Relaxed structures: In2SbAs

One point defect at a time was put into In2SbAs: Sb vacancy; Sb-on-As antisite; As-on-In antisite (next to 4 As). The perfect cell has 32 atoms. Its lattice was held, and the atoms relaxed.

A neutral Sb vacancy in In2SbAs (P-4m2), 32-atom cell, relaxed in PBE:
{"group": "Imm2", "cell": {"a": 9.083, "b": 9.083, "c": 25.576}, "sites": [["As", "2a", 0, 0, 0.2506], ["As", "2a", 0, 0, 0.745], ["As", "2b", 0, 0.5, 0.2435], ["As", "2b", 0, 0.5, 0.7441], ["As", "8e", 0.2456, 0.2533, 0.1276], ["In", "4c", 0.2255, 0.5, 0.5748], ["In", "4c", 0.2387, 0.5, 0.0652], ["In", "4c", 0.2412, 0.5, 0.807], ["In", "4c", 0.2451, 0.5, 0.3041], ["In", "4d", 0, 0.1882, 0.9506], ["In", "4d", 0, 0.2411, 0.4316], ["In", "4d", 0, 0.2428, 0.1889], ["In", "4d", 0, 0.2491, 0.6859], ["Sb", "2a", 0, 0, 0.5032], ["Sb", "2b", 0, 0.5, 0.4969], ["Sb", "2b", 0, 0.5, 0.9939], ["Sb", "8e", 0.2346, 0.2459, 0.873]]}

A neutral Sb-on-As antisite in In2SbAs (P-4m2), 32-atom cell, relaxed in PBE:
32
Lattice="-9.0832 0 0 0 9.0832 0 -4.5416 4.5416 -12.788" pbc="T T T"
In -9.083 6.801 -11.17
In -4.542 6.783 -11.236
In -9.083 11.366 -11.17
In -4.542 11.384 -11.236
Sb -11.38 6.786 -9.509
Sb -6.786 6.786 -9.509
Sb -11.38 11.381 -9.509
Sb -6.786 11.381 -9.509
In -11.464 9.083 -7.858
In -6.702 9.083 -7.858
In -11.361 4.542 -7.765
In -6.806 4.542 -7.765
As -9.083 4.542 -6.283
As -4.542 4.542 -6.282
Sb -9.083 9.083 -6.302
As -4.542 9.083 -6.267
In -4.542 2.285 -4.793
In -4.542 6.798 -4.793
In -9.083 2.358 -4.72
In -9.083 6.726 -4.72
As -6.792 2.293 -3.282
As -2.291 2.293 -3.282
As -6.792 6.79 -3.282
As -2.291 6.79 -3.282
In -6.785 4.542 -1.776
In -2.298 4.542 -1.776
In -6.794 9.083 -1.833
In -2.289 9.083 -1.833
Sb -9.083 9.083 -0.169
Sb -9.083 4.542 -0.108
Sb -4.542 4.542 -0.052
Sb -4.542 9.083 -0.102

A neutral As-on-In antisite (next to 4 As) in In2SbAs (P-4m2), 32-atom cell, relaxed in PBE:
{"group": "I-4m2", "cell": {"a": 9.083, "c": 25.576}, "sites": [["As", "2a", 0, 0, 0], ["As", "8i", 0, 0.2469, 0.9436], ["As", "8i", 0, 0.2498, 0.4419], ["In", "2b", 0, 0, 0.5], ["In", "2c", 0, 0.5, 0.25], ["In", "2d", 0, 0.5, 0.75], ["In", "4e", 0, 0, 0.2516], ["In", "4f", 0, 0.5, 0.0004], ["In", "16j", 0.2479, 0.2496, 0.116], ["Sb", "8i", 0, 0.2487, 0.1839], ["Sb", "8i", 0, 0.2522, 0.6821]]}
